Relaxed structures from a DFT study of Cu on Y's site in YF3 (Pnma)

They can include metastable forms and reference structures, such as a clean host or a free molecule. Learned potentials proposed many of the starting structures, and made any amorphous part.

A periodic cell (CuF72Y23, charge -2), relaxed in r2SCAN:
96
Lattice="6.3732 -6.8609 4.3766 -6.3732 -6.8609 -4.3766 6.3732 0 -8.7532" pbc="T T T"
F 2.168 -6.472 -11.43
Y 2.348 -8.535 -10.684
F 1.042 -7.3 -9.245
F 3.04 -5.14 -9.108
Y 5.54 -8.634 -9.006
Y 5.539 -1.647 -9.004
Y 0.82 -5.141 -8.471
F 3.304 -8.555 -8.358
F 5.189 -10.661 -8.223
F 5.312 -6.431 -8.199
F 5.314 -3.853 -8.197
F -1.056 -6.454 -8.147
F 2.154 -10.717 -7.107
F 8.54 -10.666 -7.053
F 2.127 -6.427 -7.076
F 8.488 -6.432 -7.124
F 2.128 -3.852 -7.075
F 8.485 -3.85 -7.124
Y 4.102 -12.002 -6.865
F 0.144 -8.596 -6.94
F 6.488 -8.553 -6.91
F 6.493 -1.727 -6.911
Y 4.014 -5.141 -6.848
Y 2.355 -8.584 -6.29
Y 8.721 -8.606 -6.305
Y 2.358 -1.695 -6.286
F 6.212 -5.144 -6.154
F -0.133 -5.141 -6.146
F 6.08 -12.004 -5.952
F 4.225 -9.832 -5.986
F -2.13 -7.311 -6.025
F 4.226 -7.282 -6.022
F 4.228 -3.005 -6.019
F 4.233 -0.451 -5.994
F 1.058 -9.867 -4.907
F 7.413 -9.844 -4.868
F 1.064 -7.295 -4.913
F 7.425 -7.288 -4.899
F 1.063 -2.987 -4.912
F 7.425 -2.994 -4.899
F 3.032 -12.004 -4.766
F 3.042 -5.143 -4.757
F 9.349 -5.142 -4.841
Y -0.835 -8.578 -4.658
F -3.105 -5.139 -4.729
Y 5.534 -8.57 -4.639
Y 5.535 -1.711 -4.641
Y 0.825 -12.001 -4.067
Y 0.821 -5.141 -4.077
Y 7.222 -5.142 -4.097
F -3.039 -8.595 -4.005
F 3.322 -8.556 -3.972
F 9.679 -8.585 -3.978
F 3.316 -1.72 -3.981
F -1.105 -10.711 -3.93
F 11.569 -6.476 -3.852
F 5.318 -10.69 -3.77
F -1.021 -6.451 -3.833
F 5.315 -6.421 -3.847
F 5.317 -3.86 -3.847
F -1.019 -3.831 -3.831
F 2.153 -13.293 -2.716
F 2.157 -10.71 -2.719
F 2.125 -6.421 -2.715
F 8.528 -6.425 -2.73
F 2.127 -3.858 -2.719
F 0.158 -8.593 -2.623
F 6.516 -8.546 -2.561
F 0.158 -1.686 -2.62
Y -2.443 -5.14 -2.526
Y 4.018 -5.141 -2.46
Y 4.013 -12.003 -2.418
F -0.169 -11.992 -1.997
Y 2.33 -8.586 -1.887
Y 2.33 -1.696 -1.89
F -0.161 -5.142 -1.81
F 6.234 -5.141 -1.814
F -2.15 -9.846 -1.7
F 4.23 -7.287 -1.685
F 4.23 -2.992 -1.691
F 4.244 -9.832 -1.647
F -2.099 -7.307 -1.645
F -2.1 -2.973 -1.645
F 1.026 -3.016 -0.552
F 1.043 -9.793 -0.535
F 1.025 -7.269 -0.55
F 7.429 -7.275 -0.529
F 1.047 -0.491 -0.532
F 3.016 -5.14 -0.418
Y 5.537 -8.564 -0.278
Cu 0.932 -12.011 0.044
Y 0.808 -5.143 0.256
F 3.333 -8.55 0.373
F 5.27 -6.431 0.454
Y 4.024 -5.141 1.91
F 4.223 -7.295 2.676

A periodic cell (CuF72Y23, atomic moments summing to 1.9 μB), relaxed in r2SCAN:
96
Lattice="6.3732 -6.8609 4.3766 -6.3732 -6.8609 -4.3766 6.3732 0 -8.7532" pbc="T T T"
F 2.178 -6.477 -11.464
Y 2.338 -8.558 -10.681
F 1.057 -7.313 -9.241
F 3.024 -5.162 -9.124
Y 5.529 -8.535 -9.01
Y 5.554 -1.672 -8.997
Y 0.812 -5.161 -8.45
F 3.353 -8.576 -8.355
F 5.633 -10.824 -8.219
F -1.072 -6.47 -8.156
F 5.333 -6.414 -8.227
F 5.31 -3.86 -8.239
F 8.321 -10.826 -7.228
F 2.16 -10.737 -7.078
F 2.134 -6.433 -7.065
F 8.525 -6.412 -7.091
F 2.12 -3.862 -7.086
F 8.544 -3.871 -7.077
F 6.536 -8.543 -6.977
Y 4.108 -12.052 -6.865
F 0.13 -8.579 -6.933
F 6.501 -1.757 -6.908
Y 4.021 -5.134 -6.83
Y 2.354 -8.582 -6.308
Y 8.721 -8.562 -6.293
Y 2.34 -1.724 -6.299
F -0.175 -5.145 -6.162
F 6.245 -5.133 -6.184
F 4.3 -9.847 -6.126
F 4.256 -7.287 -6.051
F 6.09 -12.056 -5.955
F -2.189 -7.266 -5.991
F 4.23 -3.008 -6.035
F 4.213 -0.457 -6.001
F 7.437 -9.877 -4.949
F 1.055 -9.848 -4.922
F 1.043 -7.288 -4.883
F 7.439 -7.285 -4.913
F -3.593 -5.125 -4.859
F 1.009 -3.007 -4.9
F 7.45 -3.003 -4.88
F 3.091 -11.991 -4.774
F 3.029 -5.133 -4.759
F 9.458 -5.129 -4.752
Y -0.842 -8.572 -4.651
Y 5.561 -8.582 -4.677
Y 5.534 -1.719 -4.647
Y 0.882 -12.005 -4.182
Y 0.794 -5.136 -4.09
Y 7.231 -5.14 -4.099
F 3.345 -8.576 -4.044
F 9.682 -8.577 -3.995
F 3.316 -1.743 -3.975
F -3.001 -8.629 -3.948
F -1.114 -6.422 -3.853
F 5.323 -6.426 -3.855
F -1.145 -3.891 -3.865
F 5.327 -3.863 -3.855
F -0.992 -10.737 -3.777
F 5.306 -10.689 -3.81
F 11.646 -6.488 -3.831
F 2.124 -13.293 -2.786
F 2.128 -10.692 -2.769
F 2.141 -6.411 -2.729
F 8.514 -6.426 -2.712
F 2.114 -3.862 -2.709
F 0.155 -8.563 -2.574
F 6.516 -8.582 -2.603
F 0.107 -1.77 -2.578
Y 3.999 -12.006 -2.502
Y 4.015 -5.118 -2.479
Y -2.426 -5.184 -2.44
Y 2.382 -8.524 -2.009
Y 2.324 -1.7 -1.905
F -0.163 -5.156 -1.814
F 6.227 -5.135 -1.817
F 4.199 -9.85 -1.653
F -2.246 -3.039 -1.674
F 0.006 -11.975 -1.634
F -2.097 -9.884 -1.582
F -2.103 -7.307 -1.639
F 4.253 -7.271 -1.645
F 4.241 -2.999 -1.646
F 1.122 -9.802 -0.571
F 7.403 -7.307 -0.556
F 1.07 -7.303 -0.543
F 1.063 -3.015 -0.511
F 1.059 -0.481 -0.536
F 3.069 -5.146 -0.387
Y 5.518 -8.585 -0.251
Cu 0.968 -11.592 -0.008
Y 0.849 -5.125 0.269
F 3.321 -8.573 0.402
F 5.387 -6.407 0.607
Y 4.048 -5.142 1.952
F 4.24 -7.303 2.703

A periodic cell (CuF72Y23, charge +2), relaxed in r2SCAN:
96
Lattice="6.3732 -6.8609 4.3766 -6.3732 -6.8609 -4.3766 6.3732 0 -8.7532" pbc="T T T"
F 1.678 -6.167 -11.562
Y 2.357 -8.652 -10.626
F 1.08 -7.258 -9.337
F 2.983 -5.11 -9.177
Y 5.552 -8.436 -9.058
Y 5.52 -1.776 -9.003
F 3.333 -8.578 -8.382
Y 0.828 -5.129 -8.378
F 5.307 -6.369 -8.278
F -1.071 -6.462 -8.183
F 5.331 -3.872 -8.231
F 6.302 -11.091 -7.864
F 8.642 -10.56 -7.159
F 2.105 -10.758 -7.055
F 2.15 -6.437 -7.093
F 8.523 -6.397 -7.068
F 2.14 -3.866 -7.072
F 8.562 -3.876 -7.062
F 0.138 -8.547 -7
F 6.512 -8.537 -7.005
Y 3.993 -12.056 -6.862
F 6.552 -1.763 -6.944
Y 4.038 -5.143 -6.808
Y 2.346 -8.579 -6.312
Y 8.732 -8.557 -6.29
Y 2.333 -1.746 -6.311
F 4.31 -9.888 -6.22
F -0.176 -5.139 -6.179
F 6.256 -5.142 -6.197
F 4.256 -7.31 -6.08
F 4.255 -2.998 -6.072
F 4.229 -0.453 -6.084
F -2.198 -7.287 -6.036
F 5.948 -12.053 -5.845
F 7.4 -9.892 -4.945
F 1.007 -9.824 -4.947
F -5.247 -7.302 -4.898
F 1.005 -7.279 -4.921
F 7.418 -7.302 -4.908
F 1.035 -3.001 -4.884
F 7.446 -3.016 -4.872
F 3.092 -12.014 -4.79
F -3.64 -5.199 -4.795
F 3.025 -5.142 -4.77
Y 5.535 -8.598 -4.692
F 9.525 -5.133 -4.694
Y 5.547 -1.73 -4.693
Y -0.874 -8.555 -4.649
Y 0.894 -11.994 -4.251
F 3.318 -8.615 -4.068
Y 7.186 -5.161 -4.115
Y 0.797 -5.145 -4.1
F 9.688 -8.579 -4.004
F 3.341 -1.734 -4.036
F -3.03 -8.556 -3.904
F -1.16 -6.374 -3.887
F 5.299 -6.442 -3.881
F 5.309 -3.863 -3.866
F -1.118 -3.848 -3.876
F 5.261 -10.687 -3.798
F 11.798 -6.489 -3.801
F -0.941 -10.729 -3.683
F 2.091 -13.296 -2.778
F 2.092 -10.713 -2.785
F 2.139 -6.436 -2.752
F 8.476 -6.441 -2.717
F 2.123 -3.884 -2.713
F 6.492 -8.605 -2.589
F 0.075 -8.417 -2.577
F 0.153 -1.713 -2.559
Y 3.963 -11.999 -2.465
Y 4.008 -5.153 -2.493
Y -2.412 -5.057 -2.462
Y 2.345 -8.559 -1.959
Y 2.365 -1.753 -2.026
F 6.207 -5.157 -1.842
F -0.168 -5.123 -1.829
F 4.251 -7.29 -1.661
F -2.311 -7.215 -1.699
F -2.076 -2.965 -1.654
F 4.164 -9.885 -1.62
F 4.239 -3.015 -1.618
F -2.052 -9.914 -1.497
F -0.022 -12.059 -1.446
F 0.948 -9.721 -0.656
F 7.422 -7.311 -0.565
F 1.087 -7.208 -0.548
F 1.099 -2.953 -0.517
F 3.101 -5.14 -0.367
Y 5.531 -8.57 -0.271
Cu 0.828 -12.45 0.084
Y 0.867 -5.111 0.257
F 3.341 -8.484 0.386
F 5.423 -6.394 0.625
Y 4.036 -5.16 1.928
F 4.269 -7.266 2.758

A periodic cell (CuF72Y23, charge +4), relaxed in r2SCAN:
96
Lattice="6.3732 -6.8609 4.3766 -6.3732 -6.8609 -4.3766 6.3732 0 -8.7532" pbc="T T T"
Cu 0.542 -6.179 -12.133
F 2.151 -6.431 -11.465
Y 2.345 -8.667 -10.609
F 1.055 -7.255 -9.307
F 3.034 -5.129 -9.152
Y 5.491 -1.83 -9.089
Y 5.447 -8.532 -9.006
F 3.256 -8.557 -8.384
Y 0.874 -5.13 -8.399
F 5.31 -6.413 -8.254
F 5.281 -10.581 -8.178
F -1.05 -6.39 -8.247
F 5.332 -3.879 -8.235
F 2.064 -10.663 -7.11
F 8.521 -10.664 -7.136
F 8.499 -6.439 -7.114
F 8.472 -3.886 -7.09
F 2.163 -3.824 -7.088
F 6.49 -8.581 -6.966
F 2.136 -6.389 -7.049
F 6.527 -1.545 -7.028
Y 3.921 -11.898 -6.897
F 0.111 -8.511 -6.945
Y 4.043 -5.119 -6.803
F 6.309 -12.136 -6.328
Y 8.7 -8.575 -6.318
Y 2.309 -8.52 -6.281
Y 2.369 -1.669 -6.312
F 6.232 -5.161 -6.19
F -0.131 -5.109 -6.202
F 4.257 -7.281 -6.072
F 4.28 -2.939 -6.059
F 4.275 -0.344 -6.107
F 4.192 -9.839 -6.022
F -2.148 -7.244 -6.004
F 7.424 -9.899 -4.964
F 1.003 -9.813 -4.917
F 7.417 -7.291 -4.929
F 1.062 -2.955 -4.917
F 7.345 -2.989 -4.945
F 3.055 -11.985 -4.806
F 1.02 -7.279 -4.846
F -5.406 -7.217 -4.788
F 9.414 -5.112 -4.754
Y 5.541 -8.557 -4.67
F 3.053 -5.124 -4.744
F -3.219 -5.05 -4.71
Y -0.876 -8.549 -4.565
Y 5.516 -1.666 -4.632
Y 0.867 -11.963 -4.166
Y 0.833 -5.11 -4.113
Y 7.167 -5.128 -4.121
F 9.697 -8.57 -4.016
F -3.098 -8.549 -3.963
F 3.337 -8.481 -4.025
F 11.638 -6.306 -4.003
F 3.322 -1.662 -4.008
F 5.334 -10.727 -3.923
F -1.05 -10.737 -3.783
F -1.072 -6.397 -3.814
F 5.299 -6.416 -3.839
F -1.036 -3.822 -3.839
F 5.288 -3.825 -3.833
F 2.22 -10.6 -2.84
F 2.127 -13.259 -2.739
F 2.122 -6.387 -2.675
F 8.483 -6.388 -2.744
F 2.139 -3.815 -2.729
F 6.537 -8.562 -2.613
Y 4.038 -11.972 -2.52
F 0.158 -1.659 -2.504
F 0.164 -8.707 -2.419
Y -2.34 -5.082 -2.445
Y 4.02 -5.098 -2.449
Y 2.424 -8.504 -1.987
Y 2.381 -1.694 -1.937
F -0.127 -5.134 -1.799
F 6.223 -5.12 -1.81
F 0.056 -11.601 -1.74
F 4.293 -9.815 -1.701
F -2.205 -7.285 -1.685
F -2.135 -2.985 -1.699
F -2.152 -9.889 -1.639
F 4.273 -7.236 -1.608
F 4.242 -2.962 -1.612
F 1.446 -11.68 -0.837
F 7.417 -7.257 -0.566
F 1.069 -7.462 -0.474
F 1.073 -2.974 -0.528
F 3.066 -5.147 -0.359
Y 5.558 -8.549 -0.251
Y 0.846 -5.172 0.241
F 3.286 -8.62 0.33
F 5.405 -6.397 0.662
Y 3.964 -5.156 1.898
F 4.229 -7.284 2.727

A periodic cell (CuF72Y23, charge +4, atomic moments summing to 2 μB), relaxed in r2SCAN:
96
Lattice="6.3732 -6.8609 4.3766 -6.3732 -6.8609 -4.3766 6.3732 0 -8.7532" pbc="T T T"
F 1.955 -6.336 -11.495
Y 2.312 -8.582 -10.693
F 1.064 -7.28 -9.282
Y 5.55 -8.557 -9.065
F 2.998 -5.123 -9.102
Y 5.533 -1.708 -9.042
F 3.335 -8.602 -8.365
Y 0.835 -5.142 -8.375
F -1.057 -6.429 -8.252
F 5.31 -6.414 -8.281
F 5.305 -3.864 -8.31
F 5.533 -13.218 -8.154
F 5.527 -10.804 -8.183
Cu 6.984 -11.998 -7.762
F 8.378 -10.772 -7.269
F 2.088 -10.725 -7.104
F 2.134 -6.428 -7.06
F 8.466 -6.402 -7.092
F 2.129 -3.851 -7.064
F 8.48 -3.854 -7.115
F 0.113 -8.593 -6.984
F 6.49 -8.563 -6.982
F 6.499 -1.714 -6.977
Y 3.953 -11.999 -6.911
Y 4.037 -5.138 -6.86
Y 2.339 -8.565 -6.311
Y 8.671 -8.53 -6.316
Y 2.338 -1.716 -6.313
F -0.177 -5.143 -6.184
F 6.224 -5.133 -6.221
F 6.181 -11.972 -6.056
F 4.234 -9.874 -6.099
F -2.132 -7.358 -6.125
F 4.245 -7.289 -6.062
F 4.258 -2.991 -6.088
F 4.235 -0.408 -6.105
F 1.029 -9.845 -4.961
F -5.253 -7.297 -4.967
F 7.439 -9.88 -4.944
F 0.945 -7.27 -4.936
F 7.409 -7.291 -4.913
F 1.009 -2.993 -4.925
F 7.416 -2.997 -4.929
F 3.104 -12.005 -4.823
F 3.042 -5.139 -4.783
Y -0.881 -8.64 -4.683
Y 5.531 -8.589 -4.702
F 9.454 -5.136 -4.744
Y 5.537 -1.7 -4.705
F -2.859 -5.446 -4.631
Y 0.9 -12.021 -4.297
Y 7.181 -5.14 -4.151
Y 0.816 -5.117 -4.128
F 3.308 -1.733 -4.077
F -3.049 -8.581 -3.982
F 3.304 -8.584 -4.049
F 9.701 -8.535 -3.988
F -1.225 -6.406 -3.904
F 5.3 -6.449 -3.864
F 5.291 -3.853 -3.873
F 5.308 -10.701 -3.838
F -1.053 -3.844 -3.768
F -0.907 -10.762 -3.658
F 2.125 -13.318 -2.842
F 2.113 -10.745 -2.819
F 2.124 -6.441 -2.778
F 8.456 -6.412 -2.719
F 2.116 -3.877 -2.747
Y 4.003 -12.03 -2.553
F 6.463 -8.602 -2.598
F 0.054 -8.406 -2.628
F 0.099 -1.732 -2.553
Y 3.999 -5.173 -2.488
Y -2.383 -5.099 -2.333
Y 2.343 -8.58 -1.969
Y 2.362 -1.739 -2.007
F -0.153 -5.206 -1.854
F 6.195 -5.14 -1.859
F -2.245 -7.263 -1.669
F -2.25 -2.965 -1.662
F -2.143 -9.902 -1.606
F 4.17 -9.922 -1.607
F 4.229 -7.289 -1.617
F 4.22 -3.071 -1.626
F 1.082 -12.149 -0.82
F 1.002 -9.804 -0.71
F 1.083 -7.276 -0.553
F 7.367 -7.318 -0.602
F 1.065 -2.959 -0.554
F 3.083 -5.153 -0.366
Y 5.484 -8.585 -0.237
Y 0.83 -5.133 0.225
F 3.299 -8.556 0.415
F 5.447 -6.385 0.714
Y 3.933 -5.135 1.865
F 4.227 -7.217 2.787

A periodic cell (CuF72Y23, charge -4), relaxed in r2SCAN:
96
Lattice="6.3732 -6.8609 4.3766 -6.3732 -6.8609 -4.3766 6.3732 0 -8.7532" pbc="T T T"
F 2.236 -6.465 -11.348
Y 2.375 -8.522 -10.677
F 1.032 -7.302 -9.234
F 3.07 -5.124 -9.103
Y 5.601 -1.563 -9.056
Y 5.587 -8.541 -9.036
Y 0.814 -5.136 -8.522
F 3.259 -8.455 -8.434
F 5.325 -6.374 -8.224
F 5.336 -3.805 -8.188
F 5.048 -10.349 -8.042
F -0.961 -6.453 -8.027
F 2.152 -10.686 -7.157
F 2.118 -6.408 -7.104
F 8.541 -6.391 -7.109
F 2.074 -3.887 -7.084
F 8.579 -3.844 -7.089
Y 4.137 -12.1 -7.041
F 8.601 -10.684 -7.048
F 0.143 -8.631 -6.947
F 6.472 -8.406 -6.946
Y 3.999 -5.1 -6.903
F 6.519 -1.687 -6.914
Y 2.364 -8.577 -6.354
Y 8.67 -8.641 -6.382
F 6.202 -5.115 -6.176
F 4.206 -7.243 -6.055
F -0.113 -5.099 -6.111
F 4.2 -2.931 -6.075
F -2.081 -7.312 -5.958
F 5.989 -12.162 -5.94
F 4.151 -9.804 -5.9
F 3.946 -0.349 -5.493
F 7.181 -9.938 -5.08
F 1.103 -7.289 -4.954
F 1.105 -9.839 -4.925
F 7.388 -7.275 -4.909
F 7.404 -2.981 -4.926
F 1.163 -2.923 -4.95
F 3.06 -11.886 -4.763
F -5.138 -7.44 -4.831
F 3.067 -5.11 -4.796
F 9.297 -5.136 -4.808
Y 5.49 -8.56 -4.66
F -2.97 -5.112 -4.719
Y -0.786 -8.583 -4.624
Y 5.504 -1.671 -4.634
F 9.25 -9.009 -4.276
Y 0.943 -11.985 -4.171
Y 0.876 -5.119 -4.11
Y 7.183 -5.11 -4.125
F -1.062 -10.714 -3.928
F -2.95 -8.61 -3.95
F 3.356 -8.485 -3.915
F 5.296 -6.397 -3.863
F 5.306 -3.849 -3.879
F -0.925 -6.441 -3.816
F -0.902 -3.794 -3.839
F 3.473 -1.902 -3.762
F 5.322 -10.698 -3.743
F 10.577 -7.447 -3.317
F 2.242 -13.323 -2.764
F 2.169 -6.427 -2.755
F 2.254 -10.649 -2.719
F 8.414 -6.352 -2.726
F 2.136 -3.869 -2.716
F 0.23 -8.571 -2.62
F 6.532 -8.539 -2.623
F 0.236 -1.632 -2.606
Y -2.392 -5.115 -2.545
Y 4.023 -5.125 -2.452
Y 4.036 -11.989 -2.408
F 0.114 -11.842 -2.18
Y 8.771 -8.497 -2.142
Y 2.412 -1.718 -1.856
Y 2.396 -8.573 -1.846
F -0.122 -5.125 -1.789
F 6.231 -5.105 -1.84
F -2.072 -9.83 -1.669
F -2.022 -7.285 -1.683
F 4.302 -7.248 -1.663
F -1.982 -2.977 -1.718
F 4.326 -9.796 -1.631
F 4.277 -3.034 -1.617
F 7.473 -7.269 -0.589
F 1.084 -7.188 -0.556
F 1.073 -9.678 -0.481
F 2.995 -5.145 -0.484
F 1.076 -3.03 -0.539
Y 5.628 -8.546 -0.277
Cu -0.24 -12.491 -0.174
F 3.39 -8.534 0.346
Y 0.869 -5.099 0.295
F 5.34 -6.438 0.514
Y 4.208 -5.169 2.09
F 4.149 -7.38 2.676

A periodic cell (CuF72Y23, charge -3, atomic moments summing to 0.6 μB), relaxed in r2SCAN:
96
Lattice="6.3732 -6.8609 4.3766 -6.3732 -6.8609 -4.3766 6.3732 0 -8.7532" pbc="T T T"
F 2.179 -6.496 -11.395
Y 2.36 -8.535 -10.666
F 0.999 -7.291 -9.252
F 3.047 -5.14 -9.09
Y 5.559 -8.547 -9.022
Y 5.559 -1.739 -9.022
Y 0.811 -5.14 -8.461
F 3.225 -8.439 -8.419
F 5.335 -6.411 -8.2
F 5.335 -3.872 -8.2
F 4.913 -10.33 -8.061
F -1.044 -6.46 -8.103
F 2.151 -10.712 -7.112
F 2.116 -6.415 -7.069
F 8.565 -6.419 -7.095
F 2.117 -3.866 -7.07
F 8.566 -3.864 -7.094
F 8.552 -10.647 -7.014
Y 4.121 -11.998 -6.908
F 0.14 -8.608 -6.946
F 6.507 -8.497 -6.898
Y 4.01 -5.141 -6.86
F 6.508 -1.784 -6.901
Y 2.356 -8.576 -6.317
Y 8.732 -8.608 -6.29
Y 2.357 -1.708 -6.315
F 6.23 -5.141 -6.163
F 4.229 -7.281 -6.051
F -0.126 -5.14 -6.131
F 4.229 -3.002 -6.05
F -2.117 -7.321 -6.007
F 6.034 -12 -5.905
F 4.15 -9.83 -5.852
F 4.151 -0.451 -5.853
F 1.076 -9.851 -4.929
F 7.373 -9.85 -4.872
F 1.069 -7.293 -4.932
F 7.429 -7.282 -4.889
F 1.069 -2.988 -4.933
F 7.428 -2.999 -4.891
F 3.067 -12.003 -4.8
F 3.047 -5.141 -4.77
F 9.357 -5.141 -4.804
F -3.065 -5.142 -4.732
Y -0.827 -8.585 -4.65
Y 5.524 -8.571 -4.636
Y 5.524 -1.712 -4.637
Y 0.899 -11.998 -4.172
Y 0.822 -5.14 -4.071
Y 7.225 -5.14 -4.102
F -1.088 -10.714 -3.955
F 9.6 -8.704 -4.042
F -3.024 -8.597 -3.996
F 3.333 -8.487 -3.94
F 5.312 -6.417 -3.871
F 5.313 -3.865 -3.87
F 3.331 -1.792 -3.941
F -1.001 -6.453 -3.835
F -1.001 -3.83 -3.835
F 5.328 -10.684 -3.728
F 11.285 -6.815 -3.682
F 2.205 -13.315 -2.759
F 2.21 -10.684 -2.763
F 2.134 -6.423 -2.734
F 8.526 -6.431 -2.735
F 2.133 -3.858 -2.734
F 0.194 -8.562 -2.643
F 6.515 -8.533 -2.568
Y -2.468 -5.14 -2.555
F 0.192 -1.722 -2.642
Y 4.014 -5.139 -2.471
Y 4.014 -12 -2.402
F 0.024 -11.987 -2.189
Y 2.35 -8.585 -1.881
F 6.249 -5.142 -1.862
Y 2.349 -1.698 -1.882
F -0.146 -5.14 -1.805
F -2.088 -9.805 -1.711
F -2.06 -7.276 -1.67
F 4.246 -7.277 -1.69
F -2.06 -3.005 -1.669
F 4.245 -3.002 -1.694
F 4.258 -9.82 -1.63
F 7.45 -7.29 -0.551
F 1.032 -9.708 -0.53
F 1.071 -7.217 -0.547
F 3.001 -5.142 -0.475
F 1.073 -3.061 -0.544
F 1.029 -0.567 -0.532
Y 5.546 -8.561 -0.274
Cu 0.298 -12.031 -0.038
Y 0.871 -5.141 0.29
F 3.352 -8.545 0.383
F 5.292 -6.429 0.43
Y 4.163 -5.139 2.022
F 4.285 -7.337 2.668

A periodic cell (CuF72Y23, charge -1, atomic moments summing to 1 μB), relaxed in r2SCAN:
96
Lattice="6.3732 -6.8609 4.3766 -6.3732 -6.8609 -4.3766 6.3732 0 -8.7532" pbc="T T T"
F 2.195 -6.463 -11.406
Y 2.349 -8.531 -10.672
F 1.05 -7.302 -9.233
F 3.069 -5.14 -9.078
Y 5.528 -8.655 -8.996
Y 5.53 -1.625 -8.996
Y 0.84 -5.141 -8.482
F 3.316 -8.558 -8.358
F 5.196 -10.675 -8.24
F -1.046 -6.454 -8.158
F 5.329 -6.436 -8.194
F 5.329 -3.845 -8.193
F 2.15 -10.721 -7.101
F 2.121 -6.423 -7.058
F 8.468 -6.432 -7.129
F 2.122 -3.858 -7.058
F 8.467 -3.848 -7.129
F 8.569 -10.678 -7.028
Y 4.11 -12.001 -6.875
F 0.128 -8.587 -6.926
F 6.5 -8.584 -6.925
F 6.499 -1.697 -6.924
Y 4.016 -5.142 -6.83
Y 2.348 -8.576 -6.296
Y 8.721 -8.611 -6.295
Y 2.347 -1.706 -6.296
F 6.213 -5.141 -6.155
F -0.153 -5.141 -6.138
F 6.086 -12.001 -5.962
F 4.22 -9.829 -5.992
F -2.148 -7.28 -6.015
F 4.225 -7.28 -6.014
F 4.225 -3.002 -6.014
F 4.221 -0.453 -5.994
F 1.058 -9.859 -4.909
F 7.423 -9.841 -4.857
F 1.046 -7.295 -4.884
F 7.422 -7.291 -4.903
F -5.299 -7.101 -4.923
F 1.046 -2.988 -4.884
F 7.422 -2.991 -4.903
F 3.06 -12.002 -4.759
F -3.286 -5.14 -4.755
F 9.347 -5.141 -4.847
F 3.033 -5.14 -4.727
Y -0.844 -8.571 -4.636
Y 5.537 -8.572 -4.644
Y 5.538 -1.711 -4.643
Y 0.84 -12.002 -4.16
Y 0.806 -5.141 -4.072
Y 7.22 -5.141 -4.103
F -3.058 -8.578 -4.01
F 3.32 -8.562 -3.956
F 9.689 -8.584 -3.981
F 3.32 -1.719 -3.957
F -1.066 -10.726 -3.894
F 11.57 -6.465 -3.865
F 5.328 -10.69 -3.782
F -1.065 -6.433 -3.826
F 5.313 -6.424 -3.844
F 5.314 -3.858 -3.843
F -1.065 -3.848 -3.825
F 2.133 -13.263 -2.724
F 2.133 -10.739 -2.724
F 2.109 -6.427 -2.686
F 8.523 -6.421 -2.724
F 2.108 -3.854 -2.686
F 0.163 -8.636 -2.579
F 6.502 -8.556 -2.55
F 0.163 -1.645 -2.58
Y 4.044 -12.001 -2.485
Y -2.43 -5.141 -2.452
Y 4.007 -5.141 -2.471
F -0.184 -12.002 -1.893
Y 2.344 -8.591 -1.899
Y 2.343 -1.691 -1.899
F -0.144 -5.141 -1.796
F 6.229 -5.142 -1.824
F -2.161 -9.859 -1.711
F 4.23 -7.293 -1.669
F 4.229 -2.99 -1.669
F 4.226 -9.863 -1.639
F -2.077 -7.32 -1.628
F -2.075 -2.961 -1.627
Cu 1.136 -12 -0.494
F 1.074 -10.039 -0.546
F 1.031 -7.37 -0.514
F 7.432 -7.284 -0.532
F 1.029 -2.911 -0.515
F 3.019 -5.141 -0.402
Y 5.53 -8.572 -0.261
Y 0.802 -5.141 0.258
F 3.316 -8.566 0.367
F 5.306 -6.416 0.482
Y 3.975 -5.14 1.883
F 4.213 -7.284 2.666
